Relaxed structures from a DFT study of H on S's site in MoS2 (P63/mmc)

They can include metastable forms and reference structures, such as a clean host or a free molecule. Learned potentials proposed many of the starting structures, and made any amorphous part.

A periodic cell (HMo18S35, charge +1), relaxed in HSE06:
54
Lattice="9.5196 0 0 4.7598 8.2442 0 0 0 12.4361" pbc="T T T"
S 1.59 0.912 1.575
S 4.761 0.912 1.579
S 7.932 0.912 1.576
S 3.176 3.661 1.577
S 6.346 3.66 1.578
S 9.521 3.663 1.575
S 4.761 6.409 1.578
S 7.935 6.41 1.579
S 11.107 6.41 1.579
Mo 3.17 1.825 3.111
Mo 6.344 1.825 3.112
Mo 9.517 1.825 3.106
Mo 4.758 4.573 3.112
Mo 7.931 4.572 3.111
Mo 11.103 4.572 3.11
Mo 6.343 7.322 3.112
Mo 9.517 7.321 3.114
Mo 12.691 7.322 3.113
S 1.585 0.915 4.643
S 4.761 0.914 4.646
S 7.938 0.915 4.644
S 3.174 3.66 4.644
S 6.349 3.66 4.645
S 9.521 3.656 4.643
S 4.762 6.41 4.645
S 7.932 6.407 4.646
S 11.108 6.408 4.645
S 9.52 7.326 7.733
S 3.131 1.831 7.771
S 6.389 1.835 7.772
S 7.953 4.534 7.763
S 11.086 4.539 7.768
S 4.757 4.574 7.789
S 6.317 7.363 7.763
S 12.722 7.359 7.77
H 9.53 1.848 8.295
Mo 1.562 0.921 9.318
Mo 4.761 0.914 9.275
Mo 7.97 0.932 9.314
Mo 9.516 3.638 9.319
Mo 3.152 3.651 9.313
Mo 6.377 3.652 9.308
Mo 4.766 6.44 9.307
Mo 7.938 6.413 9.274
Mo 11.107 6.411 9.274
S 3.16 1.805 10.839
S 6.361 1.802 10.833
S 4.766 4.581 10.83
S 7.959 4.59 10.84
S 11.082 4.58 10.841
S 6.372 7.341 10.838
S 9.522 7.327 10.808
S 12.674 7.348 10.832
S 9.52 1.827 10.87

A periodic cell (HMo18S35, net moment 1 μB), relaxed in HSE06:
54
Lattice="9.5196 0 0 4.7598 8.2442 0 0 0 12.4361" pbc="T T T"
S 1.59 0.911 1.57
S 4.76 0.913 1.573
S 7.932 0.911 1.57
S 3.174 3.661 1.573
S 6.346 3.661 1.573
S 9.52 3.663 1.57
S 4.761 6.408 1.573
S 7.935 6.41 1.574
S 11.106 6.409 1.573
Mo 3.17 1.825 3.107
Mo 6.344 1.825 3.106
Mo 9.517 1.825 3.1
Mo 4.756 4.573 3.107
Mo 7.931 4.573 3.106
Mo 11.103 4.573 3.106
Mo 6.343 7.322 3.107
Mo 9.517 7.322 3.108
Mo 12.69 7.322 3.106
S 1.583 0.915 4.639
S 4.761 0.914 4.641
S 7.938 0.915 4.638
S 3.172 3.66 4.641
S 6.348 3.659 4.64
S 9.521 3.656 4.639
S 4.76 6.409 4.64
S 7.933 6.408 4.64
S 11.108 6.408 4.641
S 9.517 7.324 7.745
S 3.121 1.815 7.779
S 6.398 1.84 7.772
S 7.941 4.542 7.761
S 11.068 4.538 7.779
S 4.757 4.576 7.777
S 6.318 7.348 7.76
S 12.73 7.363 7.769
H 9.553 1.843 8.348
Mo 1.557 0.884 9.348
Mo 4.767 0.913 9.279
Mo 7.996 0.946 9.306
Mo 3.167 3.658 9.297
Mo 6.364 3.661 9.305
Mo 4.768 6.427 9.305
Mo 7.931 6.41 9.285
Mo 11.11 6.418 9.279
Mo 9.482 3.656 9.352
S 3.179 1.822 10.831
S 6.366 1.807 10.824
S 4.759 4.577 10.83
S 11.107 4.587 10.833
S 9.525 7.328 10.809
S 12.683 7.352 10.825
S 9.526 1.833 10.892
S 7.93 4.595 10.854
S 6.362 7.316 10.852

A periodic cell (HMo18S35, charge -1, net moment 2 μB), relaxed in HSE06:
54
Lattice="9.5196 0 0 4.7598 8.2442 0 0 0 12.4361" pbc="T T T"
S 1.591 0.913 1.565
S 4.761 0.914 1.567
S 7.932 0.913 1.564
S 3.175 3.663 1.568
S 6.347 3.663 1.568
S 9.521 3.666 1.565
S 4.761 6.41 1.568
S 7.935 6.411 1.568
S 11.107 6.411 1.568
Mo 3.171 1.827 3.102
Mo 6.345 1.827 3.102
Mo 9.518 1.827 3.095
Mo 4.758 4.575 3.104
Mo 7.931 4.575 3.103
Mo 11.104 4.575 3.102
Mo 6.345 7.324 3.103
Mo 9.518 7.324 3.104
Mo 12.691 7.324 3.103
S 1.584 0.917 4.636
S 4.761 0.916 4.637
S 7.939 0.917 4.636
S 3.173 3.661 4.638
S 6.349 3.661 4.638
S 9.522 3.658 4.636
S 4.761 6.411 4.638
S 7.934 6.41 4.638
S 11.109 6.41 4.638
S 3.126 1.828 7.768
S 6.396 1.829 7.768
S 7.955 4.54 7.771
S 11.082 4.541 7.771
S 4.76 4.578 7.766
S 9.519 7.326 7.758
S 6.322 7.364 7.769
S 12.719 7.366 7.768
H 9.507 1.74 8.404
Mo 1.577 0.92 9.349
Mo 4.765 0.921 9.285
Mo 7.957 0.925 9.35
Mo 3.175 3.662 9.291
Mo 6.353 3.661 9.293
Mo 4.763 6.416 9.295
Mo 7.933 6.414 9.29
Mo 11.116 6.414 9.287
Mo 9.521 3.664 9.356
S 3.185 1.834 10.837
S 6.338 1.831 10.838
S 4.762 4.577 10.824
S 7.919 4.591 10.841
S 11.122 4.59 10.841
S 6.348 7.313 10.839
S 9.522 7.328 10.809
S 12.693 7.316 10.84
S 9.523 1.836 10.896

A periodic cell (HMo18S35, charge -2, net moment 1 μB), relaxed in HSE06:
54
Lattice="9.5196 0 0 4.7598 8.2442 0 0 0 12.4361" pbc="T T T"
S 1.589 0.911 1.575
S 4.767 0.916 1.572
S 7.93 0.912 1.574
S 3.173 3.662 1.578
S 6.346 3.661 1.579
S 9.526 3.668 1.57
S 4.767 6.412 1.573
S 7.933 6.41 1.578
S 11.105 6.409 1.579
Mo 3.173 1.821 3.103
Mo 6.346 1.826 3.103
Mo 9.515 1.83 3.096
Mo 4.755 4.577 3.105
Mo 7.934 4.57 3.103
Mo 11.103 4.574 3.103
Mo 6.344 7.323 3.104
Mo 9.514 7.327 3.105
Mo 12.692 7.319 3.103
S 1.583 0.915 4.627
S 4.767 0.917 4.634
S 7.937 0.916 4.627
S 3.171 3.659 4.63
S 6.349 3.659 4.629
S 9.527 3.659 4.633
S 4.766 6.413 4.634
S 7.932 6.409 4.63
S 11.107 6.408 4.628
S 3.127 1.826 7.767
S 6.396 1.83 7.768
S 7.955 4.54 7.769
S 11.082 4.54 7.768
S 4.76 4.577 7.761
S 9.519 7.324 7.756
S 6.323 7.363 7.766
S 12.718 7.368 7.765
H 9.489 1.783 8.44
Mo 1.581 0.916 9.349
Mo 4.766 0.92 9.284
Mo 7.956 0.925 9.348
Mo 3.175 3.663 9.288
Mo 6.353 3.662 9.29
Mo 4.762 6.415 9.291
Mo 7.932 6.412 9.289
Mo 11.116 6.413 9.284
Mo 9.521 3.661 9.352
S 3.188 1.835 10.836
S 6.338 1.833 10.836
S 4.761 4.578 10.821
S 7.919 4.588 10.839
S 11.122 4.588 10.837
S 6.347 7.309 10.839
S 9.523 7.326 10.807
S 12.693 7.315 10.838
S 9.525 1.836 10.894

A periodic cell (HMo18S35, charge -3), relaxed in HSE06:
54
Lattice="9.5196 0 0 4.7598 8.2442 0 0 0 12.4361" pbc="T T T"
S 1.593 0.912 1.573
S 4.767 0.91 1.579
S 7.939 0.914 1.568
S 3.177 3.653 1.581
S 6.346 3.66 1.587
S 9.524 3.662 1.58
S 4.766 6.405 1.583
S 7.941 6.409 1.581
S 11.115 6.405 1.581
Mo 3.17 1.815 3.112
Mo 6.357 1.818 3.109
Mo 9.524 1.823 3.104
Mo 4.746 4.563 3.116
Mo 7.93 4.565 3.113
Mo 11.109 4.562 3.11
Mo 6.345 7.333 3.108
Mo 9.527 7.324 3.114
Mo 12.694 7.335 3.109
S 1.587 0.915 4.645
S 4.768 0.913 4.642
S 7.944 0.918 4.646
S 3.172 3.651 4.647
S 6.349 3.654 4.637
S 9.525 3.655 4.641
S 4.765 6.41 4.639
S 7.938 6.41 4.638
S 11.117 6.406 4.645
S 3.134 1.799 7.784
S 6.409 1.828 7.762
S 7.956 4.536 7.761
S 11.088 4.511 7.783
S 4.776 4.566 7.782
S 9.544 7.312 7.775
S 6.349 7.358 7.782
S 12.749 7.368 7.772
H 9.33 1.946 8.406
Mo 4.796 0.912 9.297
Mo 7.97 0.945 9.336
Mo 3.2 3.642 9.299
Mo 9.499 3.642 9.348
Mo 6.371 3.657 9.309
Mo 4.793 6.403 9.306
Mo 7.959 6.393 9.305
Mo 11.142 6.401 9.291
Mo 1.633 0.873 9.404
S 6.364 1.826 10.849
S 4.774 4.566 10.836
S 11.133 4.566 10.826
S 9.555 7.312 10.816
S 12.716 7.314 10.834
S 3.227 1.823 10.852
S 9.551 1.817 10.891
S 7.936 4.575 10.851
S 6.377 7.274 10.858

A periodic cell (HMo18S35, charge +1), relaxed in DD-RSH-CAM:
54
Lattice="9.5196 0 0 4.7598 8.2442 0 0 0 12.4361" pbc="T T T"
S 1.59 0.912 1.576
S 4.761 0.912 1.579
S 7.932 0.912 1.577
S 3.176 3.661 1.578
S 6.346 3.66 1.579
S 9.521 3.663 1.576
S 4.761 6.409 1.579
S 7.935 6.41 1.58
S 11.107 6.41 1.58
Mo 3.17 1.825 3.111
Mo 6.344 1.825 3.113
Mo 9.517 1.825 3.106
Mo 4.757 4.573 3.113
Mo 7.931 4.572 3.111
Mo 11.103 4.572 3.111
Mo 6.343 7.322 3.112
Mo 9.517 7.321 3.115
Mo 12.691 7.322 3.113
S 1.585 0.915 4.642
S 4.761 0.914 4.646
S 7.938 0.915 4.644
S 3.174 3.66 4.644
S 6.349 3.66 4.645
S 9.521 3.657 4.643
S 4.762 6.41 4.645
S 7.933 6.407 4.645
S 11.109 6.408 4.645
S 9.52 7.325 7.733
S 3.13 1.83 7.771
S 6.39 1.834 7.772
S 7.953 4.534 7.762
S 11.085 4.538 7.768
S 4.756 4.574 7.789
S 6.317 7.363 7.762
S 12.723 7.359 7.769
H 9.531 1.851 8.305
Mo 1.56 0.92 9.317
Mo 4.761 0.914 9.273
Mo 7.972 0.933 9.313
Mo 9.515 3.638 9.32
Mo 3.151 3.65 9.313
Mo 6.378 3.652 9.307
Mo 4.766 6.441 9.306
Mo 7.939 6.413 9.272
Mo 11.107 6.411 9.273
S 3.16 1.804 10.838
S 6.361 1.801 10.831
S 4.766 4.581 10.829
S 7.959 4.59 10.839
S 11.081 4.58 10.84
S 6.373 7.341 10.837
S 9.522 7.327 10.806
S 12.674 7.349 10.831
S 9.52 1.827 10.871

A periodic cell (HMo18S35, net moment 1 μB), relaxed in DD-RSH-CAM:
54
Lattice="9.5196 0 0 4.7598 8.2442 0 0 0 12.4361" pbc="T T T"
S 1.59 0.912 1.571
S 4.76 0.913 1.573
S 7.932 0.912 1.57
S 3.174 3.661 1.573
S 6.346 3.661 1.573
S 9.52 3.663 1.57
S 4.761 6.408 1.574
S 7.935 6.41 1.575
S 11.107 6.41 1.573
Mo 3.17 1.825 3.107
Mo 6.344 1.825 3.106
Mo 9.517 1.825 3.1
Mo 4.756 4.573 3.108
Mo 7.93 4.572 3.106
Mo 11.103 4.573 3.107
Mo 6.343 7.322 3.107
Mo 9.517 7.322 3.108
Mo 12.69 7.322 3.106
S 1.583 0.916 4.639
S 4.762 0.914 4.64
S 7.938 0.915 4.638
S 3.172 3.66 4.641
S 6.348 3.659 4.64
S 9.521 3.656 4.639
S 4.76 6.409 4.64
S 7.934 6.408 4.64
S 11.108 6.409 4.64
S 9.516 7.324 7.744
S 3.12 1.814 7.779
S 6.398 1.839 7.772
S 7.941 4.541 7.761
S 11.067 4.538 7.779
S 4.757 4.576 7.777
S 6.318 7.349 7.759
S 12.73 7.363 7.769
H 9.553 1.843 8.356
Mo 1.557 0.885 9.349
Mo 4.766 0.913 9.279
Mo 7.997 0.947 9.306
Mo 3.168 3.659 9.296
Mo 6.364 3.66 9.304
Mo 4.767 6.427 9.304
Mo 7.931 6.409 9.284
Mo 11.109 6.418 9.278
Mo 9.483 3.656 9.352
S 3.179 1.823 10.831
S 6.366 1.806 10.823
S 4.759 4.577 10.828
S 11.108 4.587 10.833
S 9.524 7.328 10.807
S 12.682 7.352 10.823
S 9.526 1.833 10.892
S 7.93 4.595 10.852
S 6.362 7.316 10.851

A periodic cell (HMo18S35, charge -1, net moment 2 μB), relaxed in DD-RSH-CAM:
54
Lattice="9.5196 0 0 4.7598 8.2442 0 0 0 12.4361" pbc="T T T"
S 1.591 0.913 1.565
S 4.761 0.914 1.568
S 7.932 0.913 1.565
S 3.175 3.664 1.568
S 6.347 3.664 1.569
S 9.521 3.666 1.565
S 4.761 6.41 1.569
S 7.935 6.412 1.569
S 11.107 6.412 1.568
Mo 3.171 1.827 3.102
Mo 6.345 1.827 3.102
Mo 9.518 1.827 3.095
Mo 4.758 4.575 3.105
Mo 7.931 4.575 3.103
Mo 11.104 4.575 3.102
Mo 6.344 7.324 3.103
Mo 9.518 7.324 3.104
Mo 12.691 7.324 3.103
S 1.585 0.917 4.635
S 4.762 0.916 4.637
S 7.939 0.917 4.635
S 3.173 3.662 4.638
S 6.349 3.661 4.638
S 9.522 3.658 4.636
S 4.761 6.412 4.638
S 7.934 6.41 4.637
S 11.109 6.41 4.637
S 3.126 1.827 7.768
S 6.396 1.829 7.768
S 7.955 4.539 7.771
S 11.081 4.54 7.771
S 4.76 4.577 7.765
S 9.519 7.326 7.758
S 6.322 7.364 7.768
S 12.719 7.367 7.768
H 9.507 1.741 8.412
Mo 1.577 0.92 9.35
Mo 4.765 0.922 9.284
Mo 3.175 3.663 9.29
Mo 6.353 3.662 9.292
Mo 4.763 6.415 9.294
Mo 7.933 6.414 9.289
Mo 11.116 6.414 9.286
Mo 7.957 0.925 9.351
Mo 9.521 3.665 9.357
S 3.185 1.834 10.837
S 6.338 1.831 10.837
S 4.762 4.577 10.823
S 7.918 4.591 10.841
S 11.122 4.59 10.841
S 6.348 7.312 10.838
S 9.522 7.328 10.807
S 12.693 7.316 10.839
S 9.523 1.836 10.896

A periodic cell (HMo18S35, charge -2, net moment 1 μB), relaxed in DD-RSH-CAM:
54
Lattice="9.5196 0 0 4.7598 8.2442 0 0 0 12.4361" pbc="T T T"
S 1.59 0.911 1.575
S 4.767 0.916 1.572
S 7.93 0.913 1.574
S 3.173 3.662 1.578
S 6.347 3.662 1.58
S 9.527 3.668 1.57
S 4.767 6.411 1.574
S 7.933 6.41 1.578
S 11.105 6.409 1.578
Mo 3.173 1.82 3.103
Mo 6.346 1.826 3.103
Mo 9.515 1.831 3.096
Mo 4.756 4.574 3.106
Mo 7.935 4.57 3.104
Mo 11.102 4.573 3.103
Mo 6.345 7.323 3.104
Mo 9.513 7.327 3.105
Mo 12.69 7.321 3.103
S 1.583 0.915 4.627
S 4.767 0.917 4.634
S 7.937 0.916 4.627
S 3.171 3.659 4.63
S 6.35 3.658 4.629
S 9.528 3.66 4.633
S 4.766 6.413 4.634
S 7.932 6.409 4.63
S 11.107 6.409 4.628
S 3.127 1.825 7.767
S 6.396 1.83 7.768
S 7.955 4.539 7.769
S 11.081 4.54 7.768
S 4.76 4.577 7.76
S 9.519 7.323 7.756
S 6.323 7.364 7.766
S 12.718 7.369 7.765
H 9.49 1.783 8.442
Mo 4.766 0.921 9.283
Mo 7.956 0.926 9.349
Mo 3.175 3.663 9.287
Mo 6.352 3.663 9.29
Mo 4.763 6.415 9.29
Mo 7.932 6.412 9.288
Mo 11.116 6.413 9.283
Mo 1.581 0.916 9.35
Mo 9.521 3.66 9.353
S 3.188 1.835 10.836
S 6.337 1.833 10.836
S 4.761 4.578 10.82
S 7.918 4.589 10.838
S 11.123 4.588 10.836
S 6.347 7.308 10.838
S 9.523 7.326 10.805
S 12.693 7.314 10.837
S 9.525 1.835 10.895

A periodic cell (HMo18S35, charge -3), relaxed in DD-RSH-CAM:
54
Lattice="9.5196 0 0 4.7598 8.2442 0 0 0 12.4361" pbc="T T T"
S 1.593 0.912 1.573
S 4.768 0.909 1.579
S 7.938 0.915 1.568
S 3.178 3.653 1.581
S 6.347 3.66 1.587
S 9.525 3.662 1.58
S 4.766 6.404 1.584
S 7.941 6.409 1.581
S 11.115 6.405 1.58
Mo 3.17 1.816 3.111
Mo 6.356 1.819 3.109
Mo 9.523 1.823 3.103
Mo 4.747 4.562 3.117
Mo 7.93 4.565 3.113
Mo 11.109 4.563 3.11
Mo 6.345 7.332 3.108
Mo 9.527 7.323 3.114
Mo 12.694 7.335 3.109
S 1.587 0.915 4.645
S 4.768 0.913 4.642
S 7.944 0.919 4.646
S 3.171 3.651 4.648
S 6.35 3.654 4.638
S 9.526 3.655 4.642
S 4.765 6.41 4.64
S 7.938 6.41 4.638
S 11.118 6.407 4.645
S 3.134 1.799 7.784
S 6.409 1.827 7.763
S 7.957 4.534 7.762
S 11.089 4.51 7.783
S 4.777 4.567 7.783
S 9.543 7.312 7.776
S 6.348 7.359 7.783
S 12.748 7.369 7.772
H 9.325 1.944 8.41
Mo 4.796 0.912 9.297
Mo 7.969 0.944 9.338
Mo 3.2 3.643 9.299
Mo 9.502 3.642 9.348
Mo 6.371 3.656 9.309
Mo 4.793 6.404 9.306
Mo 7.959 6.392 9.304
Mo 11.143 6.401 9.291
Mo 1.633 0.875 9.402
S 6.363 1.826 10.849
S 4.774 4.567 10.835
S 7.937 4.574 10.85
S 11.134 4.566 10.826
S 9.555 7.312 10.815
S 12.715 7.313 10.835
S 3.227 1.824 10.851
S 9.551 1.816 10.889
S 6.377 7.275 10.856
